Relaxed structures: Sr3Mg4Y

In Sr3Mg4Y, every Sr atom was replaced by Na, La or Eu. Each began in the structure of Sr3Mg4Y, and the atoms and the lattice relaxed within its symmetry.

Sr3Mg4Y (P4/mmm), relaxed in PBEsol+U (VASP):
{"group": "P4/mmm", "cell": {"a": 3.991, "c": 16.446}, "sites": [["Mg", "2h", 0.5, 0.5, 0.1307], ["Mg", "2h", 0.5, 0.5, 0.3968], ["Sr", "1a", 0, 0, 0], ["Sr", "2g", 0, 0, 0.2633], ["Y", "1b", 0, 0, 0.5]]}

Sr3Mg4Y (P4/mmm), relaxed in HSE06 (our DFT code):
{"group": "P4/mmm", "cell": {"a": 4.012, "c": 17.236}, "sites": [["Mg", "2h", 0.5, 0.5, 0.1332], ["Mg", "2h", 0.5, 0.5, 0.3982], ["Sr", "1a", 0, 0, 0], ["Sr", "2g", 0, 0, 0.2664], ["Y", "1b", 0, 0, 0.5]]}

Sr3Mg4Y (P4/mmm), relaxed in WC (SIESTA):
{"group": "P4/mmm", "cell": {"a": 4.005, "c": 16.298}, "sites": [["Mg", "2h", 0.5, 0.5, 0.1304], ["Mg", "2h", 0.5, 0.5, 0.3967], ["Sr", "1a", 0, 0, 0], ["Sr", "2g", 0, 0, 0.2627], ["Y", "1b", 0, 0, 0.5]]}

Na3Mg4Y (P4/mmm), relaxed in PBEsol+U (VASP):
{"group": "P4/mmm", "cell": {"a": 3.298, "c": 20.333}, "sites": [["Mg", "2h", 0.5, 0.5, 0.1266], ["Mg", "2h", 0.5, 0.5, 0.3825], ["Na", "1a", 0, 0, 0], ["Na", "2g", 0, 0, 0.253], ["Y", "1b", 0, 0, 0.5]]}

Na3Mg4Y (P4/mmm), relaxed in r2SCAN (our DFT code):
{"group": "P4/mmm", "cell": {"a": 3.328, "c": 20.441}, "sites": [["Mg", "2h", 0.5, 0.5, 0.1264], ["Mg", "2h", 0.5, 0.5, 0.3816], ["Na", "1a", 0, 0, 0], ["Na", "2g", 0, 0, 0.2524], ["Y", "1b", 0, 0, 0.5]]}

La3Mg4Y (P4/mmm), relaxed in r2SCAN (our DFT code):
{"group": "P4/mmm", "cell": {"a": 3.922, "c": 15.878}, "sites": [["La", "1a", 0, 0, 0], ["La", "2g", 0, 0, 0.2557], ["Mg", "2h", 0.5, 0.5, 0.1274], ["Mg", "2h", 0.5, 0.5, 0.3864], ["Y", "1b", 0, 0, 0.5]]}

La3Mg4Y (P4/mmm), relaxed in WC (SIESTA):
{"group": "P4/mmm", "cell": {"a": 3.873, "c": 15.506}, "sites": [["La", "1a", 0, 0, 0], ["La", "2g", 0, 0, 0.256], ["Mg", "2h", 0.5, 0.5, 0.1277], ["Mg", "2h", 0.5, 0.5, 0.3854], ["Y", "1b", 0, 0, 0.5]]}

Eu3Mg4Y (P4/mmm), spin-polarized, relaxed in r2SCAN (our DFT code):
{"group": "P4/mmm", "cell": {"a": 3.94, "c": 16.141}, "sites": [["Eu", "1a", 0, 0, 0], ["Eu", "2g", 0, 0, 0.2589], ["Mg", "2h", 0.5, 0.5, 0.1286], ["Mg", "2h", 0.5, 0.5, 0.3898], ["Y", "1b", 0, 0, 0.5]]}

Eu3Mg4Y (P4/mmm), spin-polarized, relaxed in HSE06 (our DFT code):
{"group": "P4/mmm", "cell": {"a": 4.011, "c": 16.426}, "sites": [["Eu", "1a", 0, 0, 0], ["Eu", "2g", 0, 0, 0.2616], ["Mg", "2h", 0.5, 0.5, 0.1291], ["Mg", "2h", 0.5, 0.5, 0.3947], ["Y", "1b", 0, 0, 0.5]]}

La3Mg4Y (P4/mmm), held on the lattice of Sr3Mg4Y, relaxed in PBEsol (our DFT code):
{"group": "P4/mmm", "cell": {"a": 3.989, "c": 16.46}, "sites": [["La", "1a", 0, 0, 0], ["La", "2g", 0, 0, 0.2573], ["Mg", "2h", 0.5, 0.5, 0.1282], ["Mg", "2h", 0.5, 0.5, 0.3868], ["Y", "1b", 0, 0, 0.5]]}

La3Mg4Y (P4/mmm), held on the lattice of Sr3Mg4Y, relaxed in PBEsol+U (VASP):
{"group": "P4/mmm", "cell": {"a": 3.991, "c": 16.443}, "sites": [["La", "1a", 0, 0, 0], ["La", "2g", 0, 0, 0.2573], ["Mg", "2h", 0.5, 0.5, 0.128], ["Mg", "2h", 0.5, 0.5, 0.3867], ["Y", "1b", 0, 0, 0.5]]}

La3Mg4Y (P4/mmm), held on the lattice of Sr3Mg4Y, relaxed in r2SCAN (our DFT code):
{"group": "P4/mmm", "cell": {"a": 4.056, "c": 16.695}, "sites": [["La", "1a", 0, 0, 0], ["La", "2g", 0, 0, 0.2568], ["Mg", "2h", 0.5, 0.5, 0.1276], ["Mg", "2h", 0.5, 0.5, 0.3877], ["Y", "1b", 0, 0, 0.5]]}
